Relaxed structures: Ru5Rh

Films of Ru5Rh were cut with (001) or (100) faces. Each has the bulk's composition, and bare surfaces. Indices refer to the conventional cell of the ordered crystal (C2/m). On the hexagonal axes of the simpler crystal in which Ru and Rh aren't told apart, (001) is of the type {0001} and (100) is of the type {10-11}. The in-plane lattice was held at the bulk's, and all atoms relaxed.

Ru5Rh (C2/m), relaxed in r2SCAN:
{"group": "C2/m", "cell": {"a": 14.052, "b": 2.702, "c": 9.746, "beta": 118.68}, "sites": [["Rh", "4i", 0.0137, 0, 0.8738], ["Ru", "4i", 0.0145, 0.5, 0.3783], ["Ru", "4i", 0.1522, 0, 0.6242], ["Ru", "4i", 0.1561, 0.5, 0.1287], ["Ru", "4i", 0.1811, 0, 0.3763], ["Ru", "4i", 0.1817, 0.5, 0.8747]]}

Ru5Rh (C2/m), relaxed in PBEsol:
{"group": "C2/m", "cell": {"a": 13.984, "b": 2.689, "c": 9.708, "beta": 118.67}, "sites": [["Rh", "4i", 0.0137, 0, 0.8738], ["Ru", "4i", 0.0145, 0.5, 0.378], ["Ru", "4i", 0.1523, 0, 0.6244], ["Ru", "4i", 0.1558, 0.5, 0.1283], ["Ru", "4i", 0.1811, 0, 0.3763], ["Ru", "4i", 0.1816, 0.5, 0.8747]]}

Ru5Rh (C2/m), relaxed in r2SCAN+rVV10:
{"group": "C2/m", "cell": {"a": 14.013, "b": 2.694, "c": 9.722, "beta": 118.68}, "sites": [["Rh", "4i", 0.0137, 0, 0.8738], ["Ru", "4i", 0.0145, 0.5, 0.3782], ["Ru", "4i", 0.1523, 0, 0.6243], ["Ru", "4i", 0.156, 0.5, 0.1285], ["Ru", "4i", 0.1811, 0, 0.3763], ["Ru", "4i", 0.1816, 0.5, 0.8747]]}

The (001) surface of Ru5Rh (C2/m), 8.5 Å film, relaxed in r2SCAN:
12
Lattice="2.7017 0 0 -1.3508 7.0256 0 0 0 19.384" pbc="T T F"
Rh 0 0.782 6.515
Ru 1.351 3.139 6.576
Ru 0 5.427 6.584
Ru 1.351 1.56 8.635
Ru 0 3.896 8.627
Ru 1.351 6.249 8.633
Ru 1.351 3.12 10.749
Ru 0 0.783 10.757
Ru 0 5.456 10.751
Ru 1.351 1.54 12.808
Ru 1.351 6.278 12.8
Rh 0 3.897 12.869

The (001) surface of Ru5Rh (C2/m), 8.5 Å film, relaxed in PBEsol:
12
Lattice="2.689 0 0 -1.3445 6.9919 0 0 0 19.384" pbc="T T F"
Rh 0 0.779 6.528
Ru 1.344 3.124 6.581
Ru 0 5.404 6.589
Ru 1.344 1.553 8.64
Ru 0 3.878 8.63
Ru 1.344 6.219 8.638
Ru 1.344 3.104 10.744
Ru 0 5.43 10.746
Ru 0 0.779 10.754
Ru 1.344 1.533 12.803
Ru 1.344 6.244 12.795
Rh 0 3.878 12.856

The (001) surface of Ru5Rh (C2/m), 8.5 Å film, relaxed in r2SCAN+rVV10:
12
Lattice="2.6942 0 0 -1.3471 7.0065 0 0 0 19.384" pbc="T T F"
Rh 0 0.78 6.52
Ru 1.347 3.13 6.579
Ru 0 5.414 6.587
Ru 1.347 1.555 8.637
Ru 0 3.886 8.629
Ru 1.347 6.232 8.636
Ru 1.347 3.111 10.747
Ru 0 5.441 10.748
Ru 0 0.781 10.755
Ru 1.347 1.536 12.805
Ru 1.347 6.259 12.797
Rh 0 3.887 12.864

The (100) surface of Ru5Rh (C2/m), 12.3 Å film, relaxed in r2SCAN:
24
Lattice="9.7461 0 0 0 2.7017 0 0 0 23.5921" pbc="T T F"
Ru 0.916 0 6.585
Ru 5.772 1.351 6.586
Ru 3.589 0 6.848
Ru 8.443 1.351 6.851
Ru 6.935 0 8.496
Rh 2.018 1.351 8.55
Ru 9.51 0 8.855
Rh 4.666 1.351 8.866
Ru 8.052 1.351 10.6
Ru 3.166 0 10.651
Ru 5.809 0 10.951
Ru 0.913 1.351 10.959
Ru 9.189 0 12.633
Ru 4.293 1.351 12.641
Ru 6.935 1.351 12.941
Ru 2.05 0 12.992
Rh 5.435 0 14.726
Ru 0.592 1.351 14.737
Rh 8.083 0 15.042
Ru 3.167 1.351 15.096
Ru 1.659 0 16.741
Ru 6.512 1.351 16.745
Ru 4.33 0 17.006
Ru 9.186 1.351 17.008

The (100) surface of Ru5Rh (C2/m), 12.3 Å film, relaxed in PBEsol:
24
Lattice="9.7078 0 0 0 2.689 0 0 0 23.5921" pbc="T T F"
Ru 0.915 0 6.607
Ru 5.755 1.344 6.609
Ru 3.573 0 6.869
Ru 8.41 1.344 6.874
Ru 6.91 0 8.516
Rh 2.018 1.344 8.563
Ru 9.479 0 8.873
Rh 4.652 1.344 8.883
Ru 3.157 0 10.649
Ru 8.021 1.344 10.606
Ru 5.785 0 10.955
Ru 0.911 1.344 10.96
Ru 9.151 0 12.632
Ru 4.277 1.344 12.637
Ru 6.905 1.344 12.943
Ru 2.041 0 12.987
Rh 5.41 0 14.709
Ru 0.583 1.344 14.719
Rh 8.044 0 15.029
Ru 3.152 1.344 15.076
Ru 1.652 0 16.718
Ru 6.489 1.344 16.723
Ru 4.307 0 16.983
Ru 9.147 1.344 16.985

The (100) surface of Ru5Rh (C2/m), 12.3 Å film, relaxed in r2SCAN+rVV10:
24
Lattice="9.7212 0 0 0 2.6942 0 0 0 23.5921" pbc="T T F"
Ru 0.917 0 6.594
Ru 5.761 1.347 6.594
Ru 3.579 0 6.858
Ru 8.421 1.347 6.861
Ru 6.919 0 8.507
Rh 2.017 1.347 8.559
Ru 9.489 0 8.863
Rh 4.657 1.347 8.874
Ru 8.032 1.347 10.602
Ru 3.159 0 10.651
Ru 5.794 0 10.953
Ru 0.911 1.347 10.96
Ru 9.165 0 12.632
Ru 4.282 1.347 12.639
Ru 6.917 1.347 12.941
Ru 2.044 0 12.99
Rh 5.419 0 14.719
Ru 0.587 1.347 14.729
Rh 8.059 0 15.034
Ru 3.157 1.347 15.085
Ru 1.655 0 16.731
Ru 6.497 1.347 16.734
Ru 4.315 0 16.998
Ru 9.159 1.347 16.998
